Relaxed structures: NbCr2Se6

In NbCr2Se6, a fraction x of the Se atoms was replaced by S. Every composition used one cell of 9 atoms with 6 of these sites, and the atoms and the lattice relaxed.

NbCr2Se6 (C2/m), spin-polarized, relaxed in rev-vdW-DF2 (VASP):
{"group": "C2/m", "cell": {"a": 13.33, "b": 3.502, "c": 8.307, "beta": 107.32}, "sites": [["Cr", "4i", 0.1599, 0.5, 0.3195], ["Nb", "2a", 0, 0, 0], ["Se", "4i", 0.0335, 0.5, 0.7891], ["Se", "4i", 0.1468, 0, 0.5246], ["Se", "4i", 0.2006, 0, 0.1354]]}

NbCr2Se2S4 (Cm), spin-polarized, relaxed in rev-vdW-DF2 (VASP):
{"group": "Cm", "cell": {"a": 12.841, "b": 3.384, "c": 8.127, "beta": 107.46}, "sites": [["Cr", "2a", 0.1616, 0.5, 0.3198], ["Cr", "2a", 0.3413, 0, 0.681], ["Nb", "2a", 0.4953, 0.5, 0.9931], ["S", "2a", 0.0304, 0.5, 0.795], ["S", "2a", 0.3017, 0.5, 0.859], ["S", "2a", 0.3496, 0.5, 0.4854], ["S", "2a", 0.472, 0, 0.2016], ["Se", "2a", 0.1398, 0, 0.5307], ["Se", "2a", 0.2082, 0, 0.1344]]}

NbCr2SeS5 (Cm), spin-polarized, relaxed in rev-vdW-DF2 (VASP):
{"group": "Cm", "cell": {"a": 12.638, "b": 3.361, "c": 8.03, "beta": 106.77}, "sites": [["Cr", "2a", 0.162, 0.5, 0.3117], ["Cr", "2a", 0.3423, 0, 0.6813], ["Nb", "2a", 0.4997, 0.5, 0.9971], ["S", "2a", 0.0334, 0.5, 0.7935], ["S", "2a", 0.2013, 0, 0.1392], ["S", "2a", 0.302, 0.5, 0.8616], ["S", "2a", 0.3502, 0.5, 0.4814], ["S", "2a", 0.4697, 0, 0.2051], ["Se", "2a", 0.1393, 0, 0.5293]]}

NbCr2S6 (C2/m), spin-polarized, relaxed in rev-vdW-DF2 (VASP):
{"group": "C2/m", "cell": {"a": 12.533, "b": 3.353, "c": 7.89, "beta": 106.31}, "sites": [["Cr", "4i", 0.1607, 0.5, 0.3218], ["Nb", "2a", 0, 0, 0], ["S", "4i", 0.0323, 0.5, 0.7898], ["S", "4i", 0.1474, 0, 0.5227], ["S", "4i", 0.2001, 0, 0.1383]]}
